Relaxed structures: PbSbS2Br

In PbSbS2Br, one S atom in 12 (4-fold site) was replaced by P, Cl or As. All runs used one cell of 30 atoms, in which the atoms and the lattice relaxed.

PbSbS2Br (C2/m), relaxed in PBE (CP2K):
{"group": "C2/m", "cell": {"a": 14.038, "b": 4.087, "c": 10.425, "beta": 91.91}, "sites": [["Br", "4i", 0.1345, 0.5, 0.8932], ["Pb", "2a", 0, 0, 0], ["Pb", "2c", 0, 0, 0.5], ["S", "4i", 0.104, 0, 0.2581], ["S", "4i", 0.1538, 0.5, 0.5475], ["Sb", "4i", 0.2193, 0.5, 0.3227]]}

P substituting for S (4-fold site) in PbSbS2Br (C2/m), 1 in 12, relaxed in r2SCAN (our DFT code):
30
Lattice="6.9282 6.0625 -0.0409 -6.9282 6.0625 0.0409 -0.2304 0 10.3239" pbc="T T T"
Pb -0.003 4.062 0.002
Pb -0.003 8.063 0.002
Br -1.926 2.034 1.052
Br -1.954 6.063 1.101
Br -1.926 10.091 1.052
S 1.383 4.084 2.651
S -5.665 6.063 2.69
S 1.383 8.041 2.651
Sb 2.954 6.063 3.306
Sb -3.997 4.017 3.386
Sb -3.997 8.108 3.386
S -2.277 2.08 4.677
S -2.318 6.063 4.698
S -2.277 10.045 4.677
Pb -6.987 6.063 5.128
Pb -0.103 4.066 5.165
Pb -0.103 8.059 5.165
S 1.895 1.984 5.611
S 2.032 6.063 5.638
S 1.895 10.141 5.611
Sb 3.849 4.128 7.009
Sb -3.202 6.063 7.033
Sb 3.849 7.997 7.009
P 5.537 6.063 7.536
S -1.618 4.065 7.677
S -1.618 8.06 7.677
Br 1.696 2.028 9.294
Br 1.754 6.063 9.271
Br 1.696 10.097 9.294
Pb -7.149 6.063 10.328

P substituting for S (4-fold site) in PbSbS2Br (C2/m), 1 in 12, relaxed in PBEsol (our DFT code):
30
Lattice="6.7839 5.9796 0.019 -6.7839 5.9796 -0.019 -0.1375 0 10.1357" pbc="T T T"
Br -1.93 2.017 1.048
Br -1.93 9.942 1.048
Br -1.983 5.98 1.067
S 1.386 4.015 2.585
S -5.507 5.98 2.584
S 1.386 7.944 2.585
Sb -3.811 3.968 3.246
Sb 2.991 5.98 3.243
Sb -3.811 7.991 3.246
S -2.176 2.023 4.543
S -2.176 9.936 4.543
S -2.2 5.98 4.556
Pb -6.8 5.98 5.013
Pb -0.061 4.002 5.08
Pb -0.061 7.957 5.08
S 1.949 1.963 5.563
S 2.031 5.98 5.584
S 1.949 9.996 5.563
Sb 3.743 4.066 6.947
Sb -3.161 5.98 6.893
Sb 3.743 7.894 6.947
P 5.45 5.98 7.492
S -1.542 4 7.556
S -1.542 7.959 7.556
Br 1.774 1.999 9.089
Br 1.881 5.98 9.103
Br 1.774 9.961 9.089
Pb -0.137 0 10.111
Pb -0.142 4.011 10.131
Pb -0.142 7.948 10.131

P substituting for S (4-fold site) in PbSbS2Br (C2/m), 1 in 12, relaxed in r2SCAN+rVV10 (our DFT code):
30
Lattice="6.8444 6.0273 -0.0209 -6.8444 6.0273 0.0209 -0.1985 0 10.1997" pbc="T T T"
Br -1.936 2.03 1.015
Br -1.936 10.025 1.015
Br -1.986 6.027 1.055
S 1.37 4.066 2.606
S -5.604 6.027 2.621
S 1.37 7.989 2.606
Sb 2.954 6.027 3.245
Sb -3.914 3.995 3.308
Sb -3.914 8.06 3.308
S -2.229 2.073 4.602
S -2.283 6.027 4.62
S -2.229 9.982 4.602
Pb -6.903 6.027 5.044
Pb -0.093 4.048 5.112
Pb -0.093 8.006 5.112
S 1.892 1.975 5.563
S 2.04 6.027 5.592
S 1.892 10.08 5.563
Sb 3.79 4.105 6.961
Sb -3.188 6.027 6.962
Sb 3.79 7.95 6.961
P 5.495 6.027 7.474
S -1.582 4.047 7.601
S -1.582 8.007 7.601
Br 1.754 2.019 9.211
Br 1.837 6.027 9.189
Br 1.754 10.036 9.211
Pb -0.198 4.046 10.194
Pb -7.029 6.027 10.185
Pb -0.198 8.009 10.194

P substituting for S (4-fold site) in PbSbS2Br (C2/m), 1 in 12, relaxed in PBE (CP2K):
30
Lattice="6.9756 6.1369 -0.0405 -6.9756 6.1369 0.0405 -0.2307 0 10.4143" pbc="T T T"
Pb -0.003 4.099 0
Pb -0.003 8.175 0
Br -1.945 2.054 1.068
Br -1.938 6.137 1.115
Br -1.945 10.219 1.068
S 1.38 4.11 2.679
S -5.684 6.137 2.716
S 1.38 8.164 2.679
Sb -4.007 4.068 3.404
Sb 2.985 6.137 3.352
Sb -4.007 8.206 3.404
S -2.286 2.071 4.706
S -2.28 6.137 4.722
S -2.286 10.203 4.706
Pb -0.104 4.101 5.216
Pb -7.023 6.137 5.196
Pb -0.104 8.173 5.216
S 1.938 2 5.683
S 2.004 6.137 5.705
S 1.938 10.273 5.683
Sb 3.854 4.175 7.081
Sb -3.234 6.137 7.078
Sb 3.854 8.099 7.081
P 5.556 6.137 7.625
S -1.617 4.093 7.744
S -1.617 8.181 7.744
Br 1.687 2.041 9.334
Br 1.732 6.137 9.331
Br 1.687 10.232 9.334
Pb 6.744 6.137 10.342

Cl substituting for S (4-fold site) in PbSbS2Br (C2/m), 1 in 12, relaxed in r2SCAN (our DFT code):
30
Lattice="6.8456 6.3675 -0.0746 -6.8456 6.3675 0.0746 -0.2785 0 10.3248" pbc="T T T"
Pb -6.7 6.367 0.33
Br -1.823 6.367 1.117
Br -1.667 2.104 1.241
Br -1.667 10.631 1.241
S 1.513 4.324 2.485
S 1.513 8.411 2.485
S -5.548 6.367 3.049
Sb -4.026 4.252 3.276
Sb 2.929 6.367 3.332
Sb -4.026 8.483 3.276
S -2.375 6.367 4.616
Pb -0.202 4.335 4.769
Pb -0.202 8.4 4.769
S -2.123 1.935 4.884
S -2.123 10.799 4.884
S 1.95 2.378 5.536
S 1.711 6.367 5.503
S 1.95 10.357 5.536
Pb 6.561 6.367 5.658
Sb 3.541 3.871 6.89
Sb 3.541 8.864 6.89
Sb -3.161 6.367 6.95
S -1.664 4.398 7.519
S -1.664 8.337 7.519
Cl 5.121 6.367 8.037
Br 1.627 2.155 9.209
Br 1.549 6.367 9.246
Br 1.627 10.58 9.209
Pb -0.239 4.268 10.291
Pb -0.239 8.467 10.291

Cl substituting for S (4-fold site) in PbSbS2Br (C2/m), 1 in 12, relaxed in PBEsol (our DFT code):
30
Lattice="6.7246 6.1817 0.0007 -6.7246 6.1817 -0.0007 -0.1621 0 10.1252" pbc="T T T"
Pb -6.585 6.182 0.171
Br -1.801 2.017 1.111
Br -1.933 6.182 1.058
Br -1.801 10.346 1.111
S 1.445 4.18 2.529
S 1.445 8.183 2.529
S -5.358 6.182 2.786
Sb -3.792 4.071 3.171
Sb 2.976 6.182 3.241
Sb -3.792 8.292 3.171
S -2.208 6.182 4.513
S -2.079 2.016 4.599
S -2.079 10.347 4.599
Pb -0.111 4.2 4.942
Pb -0.111 8.164 4.942
Pb 6.569 6.182 5.239
S 1.993 2.174 5.527
S 1.993 10.189 5.527
S 1.964 6.182 5.553
Sb 3.504 3.894 6.813
Sb 3.504 8.469 6.813
Sb -3.103 6.182 6.857
S -1.582 4.197 7.484
S -1.582 8.167 7.484
Cl 5.171 6.182 7.777
Br 1.646 6.182 9.021
Br 1.77 2.119 9.071
Br 1.77 10.244 9.071
Pb -0.174 4.141 10.116
Pb -0.174 8.223 10.116

Cl substituting for S (4-fold site) in PbSbS2Br (C2/m), 1 in 12, relaxed in r2SCAN+rVV10 (our DFT code):
30
Lattice="6.7464 6.2945 -0.054 -6.7464 6.2945 0.054 -0.245 0 10.1829" pbc="T T T"
Pb -6.605 6.295 0.292
Br -1.945 6.295 1.015
Br -1.765 2.065 1.12
Br -1.765 10.524 1.12
S 1.472 4.299 2.48
S 1.472 8.29 2.48
S -5.48 6.295 2.981
Sb -3.938 4.163 3.19
Sb -3.938 8.426 3.19
Sb 2.971 6.295 3.278
S -2.318 6.295 4.549
S -2.036 1.94 4.758
Pb -0.184 4.295 4.812
Pb -0.184 8.294 4.812
S -2.036 10.649 4.758
S 1.952 2.34 5.489
S 1.844 6.295 5.518
Pb 6.59 6.295 5.528
S 1.952 10.249 5.489
Sb 3.497 3.915 6.813
Sb 3.497 8.675 6.813
Sb -3.112 6.295 6.893
S -1.615 4.321 7.466
S -1.615 8.268 7.466
Cl 5.075 6.295 7.917
Br 1.659 2.149 9.097
Br 1.592 6.295 9.123
Br 1.659 10.44 9.097
Pb -0.247 4.227 10.146
Pb -0.247 8.362 10.146

Cl substituting for S (4-fold site) in PbSbS2Br (C2/m), 1 in 12, relaxed in PBE (CP2K):
30
Lattice="6.9258 6.3647 -0.0481 -6.9258 6.3647 0.0481 -0.2408 0 10.4147" pbc="T T T"
Pb -6.775 6.365 0.236
Br -1.9 6.365 1.091
Br -1.762 2.072 1.168
Br -1.762 10.658 1.168
S 1.442 4.3 2.607
S 1.442 8.429 2.607
S -5.571 6.365 2.953
Sb -4.02 4.208 3.296
Sb 2.952 6.365 3.338
Sb -4.02 8.521 3.296
S -2.286 6.365 4.655
S -2.153 2.046 4.784
S -2.153 10.683 4.784
Pb -0.151 4.328 5.052
Pb -0.151 8.401 5.052
Pb 6.656 6.365 5.408
S 2.026 2.27 5.646
S 2.026 10.459 5.646
S 1.919 6.365 5.657
Sb 3.616 3.957 6.948
Sb 3.616 8.772 6.948
Sb -3.179 6.365 7.02
S -1.663 4.336 7.664
S -1.663 8.393 7.664
Cl 5.289 6.365 7.961
Br 1.707 2.185 9.339
Br 1.56 6.365 9.291
Br 1.707 10.545 9.339
Pb -0.24 4.259 10.405
Pb -0.24 8.471 10.405

As substituting for S (4-fold site) in PbSbS2Br (C2/m), 1 in 12, relaxed in r2SCAN (our DFT code):
30
Lattice="6.9277 6.0845 -0.0365 -6.9277 6.0845 0.0365 -0.2241 0 10.3719" pbc="T T T"
Pb -6.862 6.084 0.075
Br -1.89 2.042 1.086
Br -1.926 6.084 1.122
Br -1.89 10.127 1.086
S 1.382 4.116 2.659
S -5.659 6.084 2.682
S 1.382 8.053 2.659
Sb 2.935 6.084 3.323
Sb -3.977 4.001 3.41
Sb -3.977 8.168 3.41
S -2.305 2.122 4.696
S -2.342 6.084 4.713
S -2.305 10.047 4.696
Pb -6.973 6.084 5.072
Pb -0.106 4.092 5.174
Pb -0.106 8.077 5.174
S 1.863 1.991 5.612
S 1.863 10.178 5.612
S 2.024 6.084 5.66
Sb 3.819 4.096 7.033
Sb 3.819 8.073 7.033
Sb -3.206 6.084 7.057
As 5.596 6.084 7.596
S -1.629 4.099 7.701
S -1.629 8.07 7.701
Br 1.763 6.084 9.317
Br 1.724 2.041 9.369
Br 1.724 10.128 9.369
Pb -0.221 4.079 10.371
Pb -0.221 8.09 10.371

As substituting for S (4-fold site) in PbSbS2Br (C2/m), 1 in 12, relaxed in PBEsol (our DFT code):
30
Lattice="6.7805 5.9962 0.0272 -6.7805 5.9962 -0.0272 -0.1249 0 10.1906" pbc="T T T"
Pb -6.72 5.996 0.028
Br -1.901 2.017 1.082
Br -1.956 5.996 1.086
Br -1.901 9.975 1.082
S 1.383 4.036 2.595
S -5.488 5.996 2.59
S 1.383 7.957 2.595
Sb -3.788 3.95 3.266
Sb 2.974 5.996 3.268
Sb -3.788 8.042 3.266
S -2.19 2.042 4.564
S -2.206 5.996 4.572
S -2.19 9.95 4.564
Pb -6.779 5.996 4.978
Pb -0.062 4.02 5.098
Pb -0.062 7.973 5.098
S 1.937 1.967 5.573
S 2.023 5.996 5.61
S 1.937 10.025 5.573
Sb -3.161 5.996 6.911
Sb 3.716 4.036 6.974
Sb 3.716 7.956 6.974
S -1.549 4.025 7.583
As 5.506 5.996 7.576
S -1.549 7.967 7.583
Br 1.88 5.996 9.145
Br 1.8 2.009 9.152
Br 1.8 9.984 9.152
Pb -0.129 4.021 10.179
Pb -0.129 7.971 10.179

As substituting for S (4-fold site) in PbSbS2Br (C2/m), 1 in 12, relaxed in r2SCAN+rVV10 (our DFT code):
30
Lattice="6.8387 6.0463 -0.0152 -6.8387 6.0463 0.0152 -0.1899 0 10.248" pbc="T T T"
Pb -6.773 6.046 0.046
Br -1.906 2.032 1.047
Br -1.906 10.06 1.047
Br -1.953 6.046 1.079
S 1.364 4.09 2.615
S -5.588 6.046 2.614
S 1.364 8.002 2.615
Sb -3.891 3.979 3.327
Sb 2.933 6.046 3.264
Sb -3.891 8.114 3.327
S -2.251 2.104 4.621
S -2.292 6.046 4.634
S -2.251 9.989 4.621
Pb -6.889 6.046 4.991
Pb -0.095 4.068 5.128
Pb -0.095 8.024 5.128
S 1.87 1.976 5.566
S 2.027 6.046 5.613
S 1.87 10.117 5.566
Sb 3.759 4.073 6.987
Sb -3.193 6.046 6.979
Sb 3.759 8.02 6.987
As 5.552 6.046 7.537
S -1.593 4.076 7.627
S -1.593 8.017 7.627
Br 1.842 6.046 9.235
Br 1.783 2.029 9.281
Br 1.783 10.064 9.281
Pb -0.185 4.057 10.241
Pb -0.185 8.035 10.241

As substituting for S (4-fold site) in PbSbS2Br (C2/m), 1 in 12, relaxed in PBE (CP2K):
30
Lattice="6.978 6.1573 -0.0351 -6.978 6.1573 0.0351 -0.2231 0 10.4766" pbc="T T T"
Pb -6.921 6.157 0.096
Br -1.913 2.059 1.108
Br -1.917 6.157 1.136
Br -1.913 10.256 1.108
S 1.376 4.138 2.692
S -5.672 6.157 2.723
S 1.376 8.177 2.692
Sb -3.99 4.048 3.43
Sb 2.965 6.157 3.376
Sb -3.99 8.266 3.43
S -2.308 2.1 4.728
S -2.296 6.157 4.742
S -2.308 10.214 4.728
Pb -0.106 4.124 5.233
Pb -7.005 6.157 5.155
Pb -0.106 8.191 5.233
S 1.917 2.007 5.692
S 1.993 6.157 5.731
S 1.917 10.308 5.692
Sb 3.834 4.145 7.108
Sb -3.237 6.157 7.102
Sb 3.834 8.17 7.108
As 5.628 6.157 7.702
S -1.627 4.125 7.775
S -1.627 8.19 7.775
Br 1.707 2.054 9.418
Br 1.725 6.157 9.382
Br 1.707 10.26 9.418
Pb -0.227 4.115 10.472
Pb -0.227 8.2 10.472
